Relaxed structures: SrMn2BiO6

A uniaxial stress strained SrMn2BiO6 along [100]. Positive strain is tensile. Indices refer to the conventional cell of the ordered crystal (I4mm). On the cubic axes of the simpler crystal in which Sr and Bi aren't told apart, [100] is of the type <110>. The atoms and the rest of the lattice relaxed, so that the only stress is the imposed one.

SrMn2BiO6 (I4mm), spin-polarized, unstable to distortion according to a learned potential, relaxed in r2SCAN:
{"group": "I4mm", "cell": {"a": 5.459, "c": 7.786}, "sites": [["Bi", "2a", 0, 0, 0.5151], ["Mn", "4b", 0, 0.5, 0.2155], ["O", "4b", 0, 0.5, 0.4579], ["O", "8c", 0.2386, 0.2386, 0.698], ["Sr", "2a", 0, 0, 0.9715]]}

SrMn2BiO6 (I4mm), spin-polarized, unstable to distortion according to a learned potential, relaxed in PBEsol:
{"group": "I4mm", "cell": {"a": 5.42, "c": 7.751}, "sites": [["Bi", "2a", 0, 0, 0.5113], ["Mn", "4b", 0, 0.5, 0.2168], ["O", "4b", 0, 0.5, 0.4582], ["O", "8c", 0.2397, 0.2397, 0.6982], ["Sr", "2a", 0, 0, 0.9711]]}

SrMn2BiO6 (I4mm), -1.2% uniaxial strain along [100], spin-polarized, relaxed in r2SCAN:
{"group": "Imm2", "cell": {"a": 5.393, "b": 5.467, "c": 7.822}, "sites": [["Bi", "2a", 0, 0, 0.4855], ["Mn", "2b", 0, 0.5, 0.2842], ["Mn", "2b", 0, 0.5, 0.7838], ["O", "2b", 0, 0.5, 0.0423], ["O", "2b", 0, 0.5, 0.5419], ["O", "8e", 0.2394, 0.2387, 0.302], ["Sr", "2a", 0, 0, 0.0287]]}

SrMn2BiO6 (I4mm), -1.2% uniaxial strain along [100], spin-polarized, relaxed in PBEsol:
{"group": "Imm2", "cell": {"a": 5.355, "b": 5.432, "c": 7.786}, "sites": [["Bi", "2a", 0, 0, 0.4892], ["Mn", "2b", 0, 0.5, 0.2829], ["Mn", "2b", 0, 0.5, 0.7824], ["O", "2b", 0, 0.5, 0.042], ["O", "2b", 0, 0.5, 0.5416], ["O", "8e", 0.2404, 0.2399, 0.3018], ["Sr", "2a", 0, 0, 0.0291]]}

SrMn2BiO6 (I4mm), -2.4% uniaxial strain along [100], spin-polarized, relaxed in r2SCAN:
{"group": "Imm2", "cell": {"a": 5.328, "b": 5.48, "c": 7.855}, "sites": [["Bi", "2a", 0, 0, 0.4861], ["Mn", "2b", 0, 0.5, 0.2839], ["Mn", "2b", 0, 0.5, 0.7831], ["O", "2b", 0, 0.5, 0.0425], ["O", "2b", 0, 0.5, 0.5418], ["O", "8e", 0.2401, 0.2389, 0.302], ["Sr", "2a", 0, 0, 0.029]]}

SrMn2BiO6 (I4mm), -2.4% uniaxial strain along [100], spin-polarized, relaxed in PBEsol:
{"group": "Imm2", "cell": {"a": 5.29, "b": 5.447, "c": 7.82}, "sites": [["Bi", "2a", 0, 0, 0.4897], ["Mn", "2b", 0, 0.5, 0.2826], ["Mn", "2b", 0, 0.5, 0.7816], ["O", "2b", 0, 0.5, 0.0423], ["O", "2b", 0, 0.5, 0.5416], ["O", "8e", 0.241, 0.2401, 0.3019], ["Sr", "2a", 0, 0, 0.0293]]}

SrMn2BiO6 (I4mm), -3.6% uniaxial strain along [100], spin-polarized, relaxed in r2SCAN:
{"group": "Imm2", "cell": {"a": 5.262, "b": 5.493, "c": 7.89}, "sites": [["Bi", "2a", 0, 0, 0.5134], ["Mn", "2b", 0, 0.5, 0.2178], ["Mn", "2b", 0, 0.5, 0.7164], ["O", "2b", 0, 0.5, 0.4582], ["O", "2b", 0, 0.5, 0.9573], ["O", "8e", 0.2407, 0.2391, 0.6979], ["Sr", "2a", 0, 0, 0.9707]]}

SrMn2BiO6 (I4mm), -3.6% uniaxial strain along [100], spin-polarized, relaxed in PBEsol:
{"group": "Imm2", "cell": {"a": 5.225, "b": 5.461, "c": 7.855}, "sites": [["Bi", "2a", 0, 0, 0.5098], ["Mn", "2b", 0, 0.5, 0.2193], ["Mn", "2b", 0, 0.5, 0.7177], ["O", "2b", 0, 0.5, 0.4585], ["O", "2b", 0, 0.5, 0.9574], ["O", "8e", 0.2417, 0.2403, 0.6981], ["Sr", "2a", 0, 0, 0.9706]]}

SrMn2BiO6 (I4mm), -3.6% uniaxial strain along [100], other dimensions held, spin-polarized, relaxed in r2SCAN:
{"group": "Imm2", "cell": {"a": 5.262, "b": 5.459, "c": 7.785}, "sites": [["Bi", "2a", 0, 0, 0.5103], ["Mn", "2b", 0, 0.5, 0.2167], ["Mn", "2b", 0, 0.5, 0.7157], ["O", "2b", 0, 0.5, 0.4591], ["O", "2b", 0, 0.5, 0.9584], ["O", "8e", 0.2407, 0.2394, 0.6989], ["Sr", "2a", 0, 0, 0.9698]]}

SrMn2BiO6 (I4mm), -3.6% uniaxial strain along [100], other dimensions held, spin-polarized, relaxed in PBEsol:
{"group": "Imm2", "cell": {"a": 5.225, "b": 5.42, "c": 7.752}, "sites": [["Bi", "2a", 0, 0, 0.5063], ["Mn", "2b", 0, 0.5, 0.2181], ["Mn", "2b", 0, 0.5, 0.7169], ["O", "2b", 0, 0.5, 0.4595], ["O", "2b", 0, 0.5, 0.9588], ["O", "8e", 0.2417, 0.2408, 0.6991], ["Sr", "2a", 0, 0, 0.9696]]}
